Relaxed structures from a DFT study of interstitial N in PbTiO3 (P4mm)

They can include metastable forms and reference structures, such as a clean host or a free molecule. Learned potentials proposed many of the starting structures, and made any amorphous part.

A periodic cell (NO36Pb12Ti12, charge +2, net moment 1 μB), relaxed in HSE06:
61
Lattice="7.6846 -3.8423 4.4826 3.8423 7.6846 -4.4826 -3.8423 7.6846 4.4826" pbc="T T T"
O 3.825 5.749 -2.843
Ti 5.75 5.79 -2.421
O 5.726 5.798 -0.689
O 1.969 5.821 -0.605
O 1.935 9.573 -0.622
O 2.002 1.947 -0.437
Pb 3.884 4.044 0.009
Pb 7.627 3.836 0.117
Pb 7.693 7.557 0.189
Pb -0.008 7.732 0.192
Pb 3.8 7.71 0.157
Pb -0.003 11.464 0.166
Pb 3.821 11.495 0.151
O 1.892 -0.004 1.49
Ti 1.655 1.915 1.498
O 1.88 3.859 1.509
O -0.099 1.905 1.555
O 5.696 0.032 1.714
O 7.691 1.909 1.724
O 5.69 3.823 1.684
O 9.592 3.825 1.654
O -0.033 5.772 1.673
O 3.827 5.771 1.663
O 1.904 7.688 1.716
O 5.762 7.685 1.72
O 3.851 9.596 1.736
O 1.917 11.512 1.698
O 7.633 5.693 1.768
O -0.02 9.618 1.769
O 3.696 1.937 2.141
Ti 1.893 5.729 2.106
Ti 9.524 5.731 2.146
Ti 5.85 1.947 2.167
Ti 9.621 1.934 2.15
Ti 5.718 5.769 2.198
Ti 1.922 9.603 2.211
Ti 5.754 9.585 2.227
Ti -1.905 9.63 2.264
N 3.234 1.95 3.43
O 1.899 1.932 3.45
O 1.885 5.722 3.838
O 5.649 -1.947 3.903
O 5.875 1.965 3.886
O -1.882 5.702 3.911
O 5.713 5.782 3.918
O 1.901 9.607 3.935
O 5.724 9.584 3.957
Pb 7.539 0.188 4.507
Pb 0.073 7.493 4.49
Pb 7.528 11.356 4.473
Pb 3.908 3.97 4.742
Pb 3.843 7.667 4.67
O -0.005 5.753 6.12
O 5.738 -0.015 6.178
O 1.921 3.832 6.223
O 3.83 1.934 6.286
O 5.759 3.888 6.304
O 3.845 5.825 6.344
O 5.764 7.67 6.25
Ti 5.722 1.903 6.672
Ti 1.892 5.758 6.675

A periodic cell (NO36Pb12Ti12, charge +1), relaxed in HSE06:
61
Lattice="7.6846 -3.8423 4.4826 3.8423 7.6846 -4.4826 -3.8423 7.6846 4.4826" pbc="T T T"
O 3.823 5.759 -2.821
Ti 5.748 5.805 -2.389
O 5.766 5.897 -0.669
O 1.949 5.863 -0.621
O 1.947 9.591 -0.632
O 1.939 1.933 -0.471
Pb 11.485 3.781 0.047
Pb 7.663 3.842 0.146
Pb -0.036 3.917 0.066
Pb 3.886 3.919 0.074
Pb 3.792 7.641 0.205
Pb 7.718 7.614 0.212
Pb -0.001 7.707 0.165
Pb -0.022 11.497 0.17
Pb 3.757 11.594 0.186
O 1.921 -0.081 1.381
O 1.933 3.913 1.463
O 0.018 1.917 1.635
O 3.833 1.907 1.625
O 5.759 -0.007 1.689
O 7.675 1.923 1.71
O 5.745 3.858 1.686
O 9.596 3.856 1.662
O -0.021 5.769 1.679
O 3.854 5.79 1.653
O 7.677 5.777 1.695
O 1.924 7.689 1.687
O 3.869 9.602 1.703
O 1.915 11.526 1.708
Ti 1.933 1.895 1.754
O 5.764 7.678 1.798
O -0.004 9.598 1.768
Ti 5.751 1.931 2.139
Ti 9.601 1.949 2.14
Ti 1.911 5.727 2.111
Ti 9.627 5.748 2.132
Ti 5.76 5.775 2.191
Ti 1.945 9.609 2.177
Ti 5.756 9.598 2.247
Ti -1.901 9.622 2.262
N 1.935 1.243 3.662
O 1.946 2.479 3.67
O 1.941 5.673 3.83
O 5.696 -1.88 3.912
O 5.727 1.939 3.859
O -1.916 5.659 3.865
O 5.748 5.73 3.914
O 1.973 9.599 3.89
O 5.741 9.582 3.969
Pb 0.079 7.62 4.539
Pb 3.928 3.944 4.724
Pb 3.841 7.685 4.673
O 5.764 -0.007 6.146
O 0.008 5.756 6.147
O 3.819 1.911 6.197
O 1.927 3.841 6.273
O 5.758 3.861 6.269
O 3.86 5.768 6.267
O 5.762 7.67 6.261
Ti 5.746 1.902 6.634
Ti 1.906 5.752 6.676

A periodic cell (NO36Pb12Ti12, net moment 1 μB), relaxed in HSE06:
61
Lattice="7.6846 -3.8423 4.4826 3.8423 7.6846 -4.4826 -3.8423 7.6846 4.4826" pbc="T T T"
Pb 3.806 7.614 -4.418
O 3.822 5.727 -2.811
Ti 5.748 5.765 -2.383
O 5.766 5.856 -0.658
O 1.902 5.804 -0.639
O 1.949 9.552 -0.627
O 1.932 1.903 -0.518
Pb 7.667 3.822 0.141
Pb -0.032 3.871 0.077
Pb 3.868 3.875 0.088
Pb 7.694 7.598 0.146
Pb 3.815 7.614 0.151
Pb 0 7.664 0.172
Pb -0.016 11.469 0.17
Pb 3.772 11.553 0.157
O 1.92 -0.106 1.43
O 1.913 3.89 1.456
O 0.003 1.881 1.605
O 3.84 1.891 1.584
O 5.753 -0.037 1.68
O 7.669 1.889 1.676
O 5.753 3.821 1.67
O 9.601 3.814 1.653
O -0.027 5.732 1.679
O 3.85 5.724 1.705
O 7.683 5.714 1.717
O 1.896 7.65 1.723
O -0.004 9.575 1.744
O 3.86 9.563 1.674
O 1.905 11.494 1.717
O 5.766 7.631 1.79
Ti 1.917 1.881 1.856
Ti 5.744 1.899 2.118
Ti 9.593 1.91 2.128
Ti 1.917 5.706 2.123
Ti 9.613 5.725 2.133
Ti 5.766 5.742 2.193
Ti -1.91 9.581 2.228
Ti 1.942 9.57 2.165
Ti 5.758 9.558 2.202
N 1.925 1.251 3.682
O 1.94 2.577 3.657
O 5.722 1.913 3.84
O 1.925 5.637 3.847
O 5.725 -1.949 3.888
O -1.942 5.65 3.865
O 5.771 5.706 3.918
O 1.979 9.57 3.879
O 5.743 9.552 3.924
Pb 0.048 7.606 4.557
Pb 3.911 3.889 4.675
Pb 3.839 7.647 4.654
O 5.776 -0.043 6.179
O 3.821 1.88 6.164
O 1.923 3.806 6.244
O 0.001 5.732 6.161
O 3.852 5.742 6.242
O 5.754 7.644 6.216
O 5.765 3.824 6.262
Ti 5.744 1.864 6.634
Ti 1.91 5.71 6.655

A periodic cell (NO36Pb12Ti12, charge -1), relaxed in HSE06:
61
Lattice="7.6846 -3.8423 4.4826 3.8423 7.6846 -4.4826 -3.8423 7.6846 4.4826" pbc="T T T"
Pb 3.815 7.639 -4.4
O 3.822 5.727 -2.802
Ti 5.755 5.749 -2.379
N 5.762 8.895 -0.757
O 5.771 5.856 -0.653
O 1.927 1.908 -0.574
O 1.859 5.756 -0.649
O 1.951 9.549 -0.617
Pb -0.014 3.84 0.111
Pb 7.672 3.837 0.145
Pb 3.833 3.854 0.122
Pb 3.868 7.655 0.073
Pb 7.655 7.652 0.064
Pb 3.801 11.536 0.119
Pb 0.012 7.651 0.176
Pb -0.009 11.474 0.163
O 1.917 -0.102 1.473
O 1.901 3.889 1.494
O -0.014 1.873 1.616
O 3.85 1.898 1.59
O 7.67 1.886 1.647
O 3.858 9.559 1.647
O 5.756 -0.034 1.672
O 5.762 3.817 1.664
O 9.6 3.805 1.657
O -0.027 5.732 1.683
O 7.686 5.686 1.737
O 0.001 9.586 1.718
O 1.9 11.495 1.725
O 3.852 5.694 1.756
O 5.771 7.624 1.781
O 1.868 7.651 1.76
Ti 1.908 1.861 2.005
Ti 5.745 1.898 2.106
Ti 9.588 1.901 2.121
Ti 1.932 5.719 2.136
Ti 9.598 5.74 2.139
Ti 5.773 5.743 2.195
Ti 1.941 9.565 2.157
Ti 5.762 9.56 2.168
O 1.93 2.633 3.748
O 5.723 1.917 3.829
O 5.765 -1.982 3.877
O 1.914 5.641 3.864
O -1.959 5.692 3.867
O 5.795 5.722 3.921
O 1.977 9.576 3.873
O 5.749 9.555 3.887
Pb 3.887 3.862 4.619
Pb 0.025 7.626 4.575
Pb 3.836 7.645 4.637
O 3.824 1.885 6.131
O 5.792 -0.039 6.232
O 1.921 3.811 6.237
O 5.779 3.821 6.247
O 0.002 5.744 6.175
O 3.848 5.75 6.215
O 5.753 7.649 6.172
Ti 5.747 1.865 6.634
Ti 1.919 5.705 6.647
Ti 5.766 5.729 6.665

A periodic cell (NO36Pb12Ti12, charge -3), relaxed in HSE06:
61
Lattice="7.6846 -3.8423 4.4826 3.8423 7.6846 -4.4826 -3.8423 7.6846 4.4826" pbc="T T T"
O 3.859 5.784 -2.825
Ti 5.762 5.76 -2.356
Ti 2.273 9.581 -2.245
N 3.851 9.495 -1.214
O 2.06 1.941 -0.713
O 1.963 5.746 -0.672
O 5.764 5.772 -0.636
O 1.525 9.594 -0.52
Pb 0.016 3.92 -0.008
Pb 0.074 11.405 0.028
Pb 3.849 7.64 0.14
Pb 7.7 7.655 0.138
Pb 0.08 7.753 0.081
Pb 3.829 11.434 0.106
Pb 3.788 3.77 0.218
Pb 7.732 3.941 0.173
O 0.002 1.929 0.971
O 5.814 0.006 1.635
O 3.933 1.908 1.614
O 1.852 0.034 1.677
O 7.728 1.921 1.655
O 1.841 3.787 1.743
O 5.784 3.821 1.711
O 9.667 3.87 1.668
O 0.03 5.733 1.71
O 7.595 5.736 1.653
O 1.913 7.649 1.742
O 5.747 7.661 1.748
O 0.014 9.583 1.676
O 3.841 9.592 1.733
O 1.903 11.518 1.71
O 3.818 5.617 1.876
Ti 5.755 1.914 2.108
Ti 9.665 1.909 2.087
Ti 1.923 9.595 2.146
Ti 5.778 9.577 2.131
Ti -1.852 5.738 2.165
Ti 1.931 5.729 2.232
Ti 5.798 5.736 2.19
Ti 1.591 1.881 2.269
O 5.658 -1.965 3.741
O 5.695 1.882 3.847
O 5.749 9.624 3.849
O 5.897 5.748 3.929
O -1.871 5.754 3.887
O 1.917 9.6 3.865
O 2.361 1.898 3.972
O 1.905 5.739 3.953
Pb 7.699 11.463 4.438
Pb 3.829 3.663 4.529
Pb 3.87 7.696 4.63
Pb -0.051 7.753 4.641
O 1.948 3.806 6.14
O 5.779 7.686 6.12
O 5.864 -0.046 6.228
O 3.897 1.866 6.238
O 5.784 3.806 6.198
O 3.854 5.783 6.19
O -0.035 5.862 6.201
Ti 1.903 5.745 6.524
Ti 5.77 5.731 6.548

A periodic cell (NO36Pb12Ti12, charge -2, net moment 1 μB), relaxed in HSE06:
61
Lattice="7.6846 -3.8423 4.4826 3.8423 7.6846 -4.4826 -3.8423 7.6846 4.4826" pbc="T T T"
O 3.852 5.792 -2.816
Ti 5.766 5.768 -2.353
Ti 2.105 9.586 -2.226
N 3.848 9.495 -1.39
O 2.031 1.938 -0.683
O 1.97 5.747 -0.641
O 5.763 5.771 -0.632
O 1.558 9.592 -0.498
Pb 0.017 3.89 0.028
Pb 0.007 15.31 -0.008
Pb 7.715 7.641 0.137
Pb 0.054 7.723 0.113
Pb 0.045 11.441 0.06
Pb 3.829 11.508 0.108
Pb 3.814 3.765 0.196
Pb 7.725 3.896 0.158
Pb 3.854 7.598 0.153
O -0.012 1.915 1.078
O 5.803 -0.002 1.642
O 3.91 1.905 1.628
O 3.841 9.589 1.633
O 1.897 0.025 1.678
O 7.716 1.906 1.675
O 1.883 3.788 1.729
O 5.788 3.819 1.711
O 9.627 3.854 1.679
O 0.025 5.713 1.707
O 7.639 5.733 1.665
O 1.92 7.639 1.721
O 5.754 7.652 1.729
O 0.011 9.587 1.687
O 1.906 11.528 1.698
O 3.837 5.657 1.813
Ti 5.756 1.909 2.125
Ti 9.647 1.915 2.117
Ti 1.928 9.594 2.111
Ti 5.773 9.579 2.099
Ti 1.934 5.722 2.211
Ti 5.809 5.733 2.185
Ti 1.748 1.886 2.277
O 5.678 -1.96 3.77
O 1.947 9.595 3.831
O 5.72 9.622 3.82
O 5.711 1.882 3.858
O -1.874 5.75 3.888
O 1.915 5.731 3.93
O 5.879 5.747 3.918
O 2.318 1.901 3.985
Pb 3.847 3.719 4.573
Pb -0.035 7.746 4.629
Pb 3.862 7.701 4.626
O 1.934 3.818 6.129
O 5.784 7.688 6.136
O 5.815 -0.043 6.219
O 3.884 1.886 6.235
O 5.791 3.806 6.192
O -0.02 5.817 6.178
O 3.861 5.767 6.18
Ti 5.812 1.893 6.649
Ti 1.916 5.749 6.551
Ti 5.773 5.741 6.577

A periodic cell (NO36Pb12Ti12, charge +3), relaxed in DD-RSH-CAM:
61
Lattice="7.6846 -3.8423 4.4826 3.8423 7.6846 -4.4826 -3.8423 7.6846 4.4826" pbc="T T T"
O 3.831 5.755 -2.853
Ti 5.747 5.807 -2.423
O 5.708 5.778 -0.707
O 2.004 5.808 -0.614
O 1.918 9.567 -0.628
O 1.962 1.948 -0.463
Pb 3.9 4.077 -0.012
Pb 7.632 3.84 0.109
Pb -0.003 7.728 0.203
Pb 3.776 7.699 0.191
Pb 0.018 11.457 0.172
Pb 3.804 11.504 0.187
Pb 7.698 7.526 0.277
Ti 1.606 1.917 1.389
O 1.898 0.031 1.521
O 1.891 3.831 1.542
O -0.127 1.911 1.56
O 5.694 0.05 1.709
O 7.719 1.904 1.735
O 5.693 3.807 1.688
O 9.585 3.825 1.663
O 7.624 5.712 1.749
O -0.034 5.767 1.678
O 3.827 5.755 1.658
O 1.917 7.679 1.71
O 3.853 9.599 1.748
O 1.921 11.519 1.686
O 5.751 7.675 1.766
O -0.029 9.61 1.785
Ti 9.638 1.935 2.149
Ti 1.89 5.711 2.104
O 3.689 1.94 2.198
Ti 5.919 1.948 2.16
Ti 9.524 5.716 2.154
Ti 5.701 5.752 2.211
Ti -1.896 9.647 2.235
Ti 1.931 9.601 2.205
Ti 5.747 9.578 2.243
O 2.019 1.938 3.42
N 3.249 1.946 3.367
O 1.865 5.742 3.823
O 5.619 -1.904 3.895
O 5.906 1.958 3.874
O -1.877 5.716 3.904
O 5.687 5.745 3.921
O 1.931 9.607 3.913
O 5.731 9.592 3.964
Pb 7.5 0.215 4.504
Pb 0.095 7.464 4.462
Pb 7.495 11.328 4.461
Pb 3.847 7.663 4.656
Pb 3.909 3.995 4.821
O -0.008 5.766 6.109
O 5.719 -0.01 6.185
O 5.768 7.662 6.248
O 3.82 1.937 6.293
O 1.909 3.842 6.264
O 5.744 3.89 6.287
O 3.838 5.811 6.297
Ti 5.719 1.905 6.676
Ti 1.871 5.775 6.677

A periodic cell (NO36Pb12Ti12, charge +2, net moment 1 μB), relaxed in DD-RSH-CAM:
61
Lattice="7.6846 -3.8423 4.4826 3.8423 7.6846 -4.4826 -3.8423 7.6846 4.4826" pbc="T T T"
O 3.82 5.739 -2.838
Ti 5.744 5.787 -2.422
O 5.71 5.786 -0.705
O 1.976 5.818 -0.616
O 1.923 9.575 -0.637
O 1.972 1.942 -0.439
Pb 3.872 4.044 0.043
Pb 7.635 3.835 0.127
Pb 7.699 7.561 0.203
Pb -0.012 7.729 0.205
Pb 3.793 7.708 0.167
Pb -0.007 11.458 0.185
Pb 3.823 11.497 0.169
O 1.875 -0.011 1.496
Ti 1.65 1.913 1.489
O 1.865 3.866 1.512
O -0.111 1.908 1.561
O 5.714 0.026 1.719
O 7.696 1.907 1.722
O 5.711 3.826 1.685
O 9.588 3.827 1.661
O -0.039 5.782 1.679
O 3.827 5.768 1.658
O 1.907 7.692 1.708
O 5.757 7.688 1.725
O 3.852 9.596 1.732
O 1.916 11.509 1.69
O 7.631 5.705 1.756
O -0.026 9.614 1.788
O 3.709 1.939 2.099
Ti 1.889 5.732 2.096
Ti 9.519 5.735 2.143
Ti 5.859 1.945 2.157
Ti 9.618 1.935 2.152
Ti 5.721 5.769 2.191
Ti 1.926 9.604 2.219
Ti 5.752 9.584 2.232
Ti -1.916 9.627 2.272
O 1.953 1.936 3.416
N 3.275 1.957 3.385
O 1.868 5.732 3.815
O 5.647 -1.939 3.899
O 5.889 1.964 3.865
O -1.881 5.704 3.904
O 5.716 5.776 3.895
O 1.923 9.605 3.923
O 5.732 9.581 3.948
Pb 7.534 0.2 4.525
Pb 0.072 7.489 4.527
Pb 7.523 11.347 4.496
Pb 3.845 7.662 4.685
Pb 3.909 3.974 4.758
O -0.006 5.753 6.121
O 5.736 -0.007 6.181
O 1.915 3.832 6.234
O 3.827 1.937 6.276
O 5.757 3.889 6.308
O 3.844 5.816 6.342
O 5.763 7.663 6.261
Ti 5.72 1.903 6.677
Ti 1.89 5.758 6.684

A periodic cell (NO36Pb12Ti12, charge +1), relaxed in DD-RSH-CAM:
61
Lattice="7.6846 -3.8423 4.4826 3.8423 7.6846 -4.4826 -3.8423 7.6846 4.4826" pbc="T T T"
Pb 3.8 7.613 -4.416
O 3.821 5.757 -2.823
Ti 5.748 5.801 -2.394
O 5.765 5.894 -0.69
O 1.943 9.593 -0.653
O 1.949 5.86 -0.631
O 1.937 1.93 -0.461
Pb -0.046 3.922 0.082
Pb 3.886 3.918 0.089
Pb 7.665 3.833 0.164
Pb 3.789 7.643 0.219
Pb 7.72 7.616 0.232
Pb -0.005 7.712 0.18
Pb -0.023 11.496 0.188
Pb 3.76 11.595 0.202
O 1.922 -0.081 1.387
O 1.931 3.914 1.457
O 0.016 1.916 1.628
O 3.833 1.906 1.615
O 3.854 5.79 1.646
O 5.761 -0.011 1.691
Ti 1.931 1.896 1.736
O 7.676 1.918 1.706
O 5.747 3.858 1.683
O 9.594 3.853 1.666
O -0.025 5.77 1.676
O 7.675 5.779 1.688
O 1.925 7.692 1.678
O 3.87 9.603 1.718
O 1.917 11.522 1.704
O 5.765 7.678 1.785
O -0.008 9.599 1.779
Ti 5.75 1.931 2.133
Ti 9.601 1.948 2.144
Ti 1.909 5.731 2.099
Ti 9.626 5.747 2.127
Ti 5.759 5.774 2.183
Ti 1.947 9.607 2.18
Ti 5.759 9.597 2.248
Ti -1.902 9.62 2.279
N 1.938 1.267 3.643
O 1.949 2.484 3.633
O 5.729 1.942 3.838
O 1.938 5.677 3.803
O 5.69 -1.881 3.906
O -1.909 5.665 3.862
O 5.746 5.728 3.892
O 1.975 9.596 3.88
O 5.745 9.579 3.958
Pb 0.082 7.614 4.556
Pb 3.927 3.949 4.744
Pb 3.842 7.684 4.693
O 5.761 -0.004 6.147
O 0.012 5.754 6.147
O 3.822 1.915 6.212
O 1.927 3.842 6.269
O 5.759 3.864 6.275
O 3.864 5.765 6.279
O 5.763 7.664 6.271
Ti 5.746 1.902 6.641
Ti 1.906 5.752 6.683

A periodic cell (NO36Pb12Ti12, net moment 1 μB), relaxed in DD-RSH-CAM:
61
Lattice="7.6846 -3.8423 4.4826 3.8423 7.6846 -4.4826 -3.8423 7.6846 4.4826" pbc="T T T"
Pb 3.808 7.613 -4.399
O 3.822 5.726 -2.813
Ti 5.749 5.762 -2.389
O 1.902 5.801 -0.652
O 5.765 5.856 -0.678
O 1.95 9.551 -0.645
O 1.931 1.902 -0.523
Pb -0.031 3.872 0.094
Pb 3.865 3.875 0.105
Pb 7.667 3.82 0.156
Pb 3.816 7.615 0.165
Pb 7.695 7.597 0.162
Pb -0.004 7.667 0.186
Pb -0.017 11.467 0.186
Pb 3.776 11.55 0.169
O 1.92 -0.105 1.439
O 1.913 3.893 1.459
O 0.005 1.881 1.606
O 3.839 1.891 1.586
O 5.755 -0.038 1.68
O 7.67 1.888 1.674
O 5.754 3.821 1.67
O 9.6 3.813 1.654
O -0.028 5.734 1.678
O 3.85 5.727 1.702
O 7.684 5.715 1.714
O 1.896 7.651 1.716
O -0.006 9.575 1.748
O 3.859 9.561 1.682
O 1.906 11.492 1.712
O 5.767 7.63 1.783
Ti 1.917 1.883 1.859
Ti 5.744 1.898 2.114
Ti 9.593 1.908 2.128
Ti 1.916 5.71 2.119
Ti 9.614 5.725 2.129
Ti 5.765 5.741 2.189
Ti -1.912 9.58 2.233
Ti 1.94 9.57 2.166
Ti 5.758 9.557 2.201
O 1.94 2.586 3.638
N 1.926 1.266 3.677
O 5.724 1.91 3.822
O 1.922 5.64 3.828
O 5.724 -1.951 3.876
O -1.938 5.653 3.855
O 5.769 5.706 3.901
O 1.977 9.569 3.867
O 5.745 9.551 3.911
Pb 0.045 7.605 4.577
Pb 3.909 3.888 4.688
Pb 3.84 7.645 4.67
O 5.774 -0.042 6.179
O 3.823 1.88 6.172
O 1.925 3.805 6.239
O 0.003 5.73 6.16
O 3.853 5.739 6.244
O 5.754 7.641 6.219
O 5.764 3.825 6.263
Ti 5.745 1.864 6.637
Ti 1.91 5.709 6.656

A periodic cell (NO36Pb12Ti12, charge -1), relaxed in DD-RSH-CAM:
61
Lattice="7.6846 -3.8423 4.4826 3.8423 7.6846 -4.4826 -3.8423 7.6846 4.4826" pbc="T T T"
Pb 3.818 7.64 -4.382
O 3.822 5.725 -2.805
Ti 5.755 5.745 -2.386
N 5.763 8.906 -0.753
O 1.857 5.75 -0.665
O 5.77 5.859 -0.674
O 1.927 1.906 -0.586
O 1.952 9.549 -0.634
Pb -0.01 3.84 0.13
Pb 3.828 3.854 0.142
Pb 3.871 7.661 0.08
Pb 7.652 7.656 0.072
Pb 3.807 11.534 0.131
Pb 7.672 3.838 0.162
Pb 0.011 7.652 0.19
Pb -0.009 11.472 0.177
O 1.918 -0.102 1.484
O 1.902 3.893 1.501
O -0.011 1.873 1.623
O 3.848 1.897 1.599
O 7.671 1.885 1.646
O 5.757 -0.035 1.673
O 5.761 3.815 1.665
O 9.6 3.804 1.657
O -0.026 5.734 1.683
O 7.684 5.686 1.737
O -0.001 9.586 1.719
O 3.857 9.559 1.652
O 1.9 11.493 1.72
O 3.852 5.694 1.755
O 5.77 7.623 1.772
O 1.866 7.653 1.756
Ti 1.908 1.861 2.017
Ti 5.746 1.897 2.104
Ti 9.588 1.899 2.119
Ti 1.934 5.725 2.133
Ti 9.597 5.741 2.135
Ti 5.771 5.743 2.192
Ti 1.939 9.565 2.157
Ti 5.761 9.559 2.166
O 1.931 2.64 3.74
O 5.723 1.915 3.813
O 1.913 5.644 3.847
O 5.768 -1.987 3.863
O -1.956 5.695 3.855
O 5.794 5.723 3.905
O 1.974 9.575 3.861
O 5.751 9.555 3.872
Pb 3.884 3.86 4.631
Pb 0.021 7.626 4.595
Pb 3.836 7.645 4.652
O 3.826 1.885 6.136
O 5.795 -0.037 6.233
O 1.922 3.81 6.228
O 5.779 3.82 6.245
O 0.003 5.742 6.173
O 3.848 5.747 6.213
O 5.753 7.647 6.172
Ti 5.749 1.865 6.635
Ti 1.919 5.704 6.645
Ti 5.765 5.727 6.663

A periodic cell (NO36Pb12Ti12, charge -3), relaxed in DD-RSH-CAM:
61
Lattice="7.6846 -3.8423 4.4826 3.8423 7.6846 -4.4826 -3.8423 7.6846 4.4826" pbc="T T T"
O 3.855 5.784 -2.82
Ti 5.755 5.765 -2.355
Ti 2.288 9.582 -2.233
N 3.848 9.501 -1.194
O 2.044 1.937 -0.733
O 1.958 5.74 -0.687
O 5.76 5.764 -0.65
O 1.514 9.588 -0.538
Pb 0.013 3.911 0.011
Pb 0.077 11.398 0.035
Pb 0.083 7.753 0.092
Pb 3.828 11.443 0.126
Pb 3.789 3.757 0.24
Pb 7.73 3.947 0.192
Pb 3.843 7.638 0.156
Pb 7.697 7.655 0.155
O 0.001 1.929 0.975
O 5.824 0.004 1.63
O 3.958 1.907 1.601
O 7.73 1.926 1.649
O 7.57 5.739 1.632
O 1.847 0.041 1.689
O 5.782 3.823 1.713
O 9.671 3.879 1.675
O 0.03 5.731 1.722
O 1.91 7.647 1.744
O 5.742 7.662 1.747
O 0.011 9.585 1.666
O 3.842 9.591 1.724
O 1.903 11.521 1.704
O 1.84 3.784 1.756
O 3.813 5.617 1.878
Ti 5.77 1.912 2.108
Ti 9.665 1.911 2.087
Ti 1.925 9.596 2.133
Ti 5.778 9.579 2.119
Ti -1.85 5.74 2.171
Ti 1.923 5.729 2.241
Ti 5.789 5.735 2.196
Ti 1.575 1.882 2.28
O 5.678 -1.968 3.718
O 5.705 1.879 3.835
O 1.916 9.601 3.837
O 5.756 9.625 3.825
O 1.906 5.744 3.948
O 5.899 5.75 3.921
O -1.877 5.762 3.88
O 2.359 1.893 3.958
Pb 3.828 3.637 4.535
Pb 7.699 11.473 4.452
Pb 3.875 7.701 4.649
Pb -0.05 7.763 4.667
O 1.95 3.808 6.133
O 5.777 7.688 6.12
O 5.869 -0.05 6.24
O 3.902 1.864 6.228
O 5.789 3.804 6.198
O 3.859 5.78 6.174
O -0.033 5.863 6.205
Ti 1.911 5.749 6.514
Ti 5.769 5.73 6.54

A periodic cell (NO36Pb12Ti12, charge -2, net moment 1 μB), relaxed in DD-RSH-CAM:
61
Lattice="7.6846 -3.8423 4.4826 3.8423 7.6846 -4.4826 -3.8423 7.6846 4.4826" pbc="T T T"
O 3.851 5.793 -2.809
Ti 5.76 5.764 -2.354
Ti 2.109 9.583 -2.212
N 3.847 9.504 -1.389
O 2.02 1.932 -0.704
O 1.967 5.744 -0.656
O 5.767 5.771 -0.647
O 1.551 9.593 -0.505
Pb 0.002 15.322 0.022
Pb 0.017 3.882 0.052
Pb 0.047 7.708 0.122
Pb 0.037 11.446 0.078
Pb 3.833 11.522 0.123
Pb 3.812 3.766 0.209
Pb 7.727 3.904 0.177
Pb 3.851 7.587 0.158
Pb 7.72 7.636 0.159
O -0.013 1.916 1.085
O 5.804 0.002 1.642
O 3.923 1.906 1.627
O 3.842 9.585 1.625
O 1.901 0.029 1.695
O 7.718 1.908 1.666
O 1.887 3.784 1.744
O 5.785 3.818 1.708
O 9.626 3.856 1.69
O 0.023 5.709 1.723
O 7.631 5.731 1.663
O 1.914 7.641 1.714
O 5.757 7.652 1.721
O 0.01 9.584 1.67
O 1.908 11.525 1.685
O 3.834 5.658 1.808
Ti 5.767 1.91 2.13
Ti 9.649 1.912 2.117
Ti 1.929 9.595 2.105
Ti 5.773 9.579 2.093
Ti 1.931 5.726 2.206
Ti 5.803 5.732 2.179
Ti 1.741 1.887 2.295
O 5.692 -1.958 3.745
O 5.712 1.879 3.846
O 1.945 9.595 3.811
O 5.722 9.622 3.798
O 1.917 5.734 3.913
O 5.881 5.747 3.898
O -1.878 5.754 3.879
O 2.32 1.899 3.981
Pb 3.851 3.715 4.585
Pb -0.034 7.746 4.649
Pb 3.865 7.7 4.64
O 1.94 3.818 6.124
O 5.778 7.687 6.135
O 5.816 -0.047 6.238
O 3.887 1.886 6.222
O 5.791 3.807 6.195
O -0.022 5.819 6.176
O 3.861 5.769 6.176
Ti 1.916 5.75 6.536
Ti 5.772 5.741 6.565
Ti 5.811 1.897 6.651

A periodic cell (NO36Pb12Ti12, charge +1, net moment 2 μB), relaxed in DD-RSH-CAM:
61
Lattice="7.6846 -3.8423 4.4826 3.8423 7.6846 -4.4826 -3.8423 7.6846 4.4826" pbc="T T T"
O 3.822 5.761 -2.802
Ti 5.754 5.801 -2.392
O 5.763 5.866 -0.685
O 1.906 5.835 -0.621
O 1.951 9.589 -0.629
O 1.926 1.939 -0.444
Pb 11.442 3.753 0.084
Pb 3.942 3.953 0.072
Pb 7.678 3.841 0.164
Pb 3.76 7.634 0.174
Pb 7.744 7.596 0.176
Pb -0.011 7.713 0.205
Pb -0.02 11.492 0.203
Pb 3.763 11.573 0.182
O 1.923 -0.033 1.438
O 1.913 3.885 1.45
O 0.016 1.917 1.609
Ti 1.919 1.941 1.553
O 3.836 1.925 1.577
O 5.762 -0.015 1.685
O 7.678 1.917 1.696
O 9.606 3.845 1.68
O 5.759 3.862 1.666
O -0.034 5.762 1.682
O 3.847 5.753 1.684
O 7.691 5.753 1.723
O 1.896 7.682 1.73
O 3.862 9.597 1.712
O 1.907 11.526 1.725
O 5.767 7.68 1.761
O -0.017 9.609 1.787
Ti 5.741 1.934 2.104
Ti 1.91 5.736 2.106
Ti 9.624 5.754 2.147
Ti 9.59 1.939 2.156
Ti 5.77 5.788 2.185
Ti 1.954 9.604 2.195
Ti 5.762 9.588 2.234
Ti -1.906 9.618 2.27
O 1.958 2.531 3.648
N 1.941 1.299 3.681
O 5.726 1.945 3.814
O 1.925 5.667 3.813
O 5.72 -1.918 3.893
O -1.93 5.685 3.895
O 5.766 5.749 3.894
O 1.984 9.603 3.896
O 5.754 9.573 3.944
Pb 7.588 0.125 4.556
Pb 0.111 7.59 4.564
Pb 3.934 3.927 4.709
Pb 3.854 7.68 4.685
O 5.777 -0.003 6.19
O 3.831 1.919 6.208
O 1.929 3.833 6.249
O 0.009 5.765 6.157
O 5.77 3.873 6.294
O 3.873 5.768 6.277
O 5.758 7.66 6.266
Ti 5.734 1.902 6.675
Ti 1.917 5.731 6.671
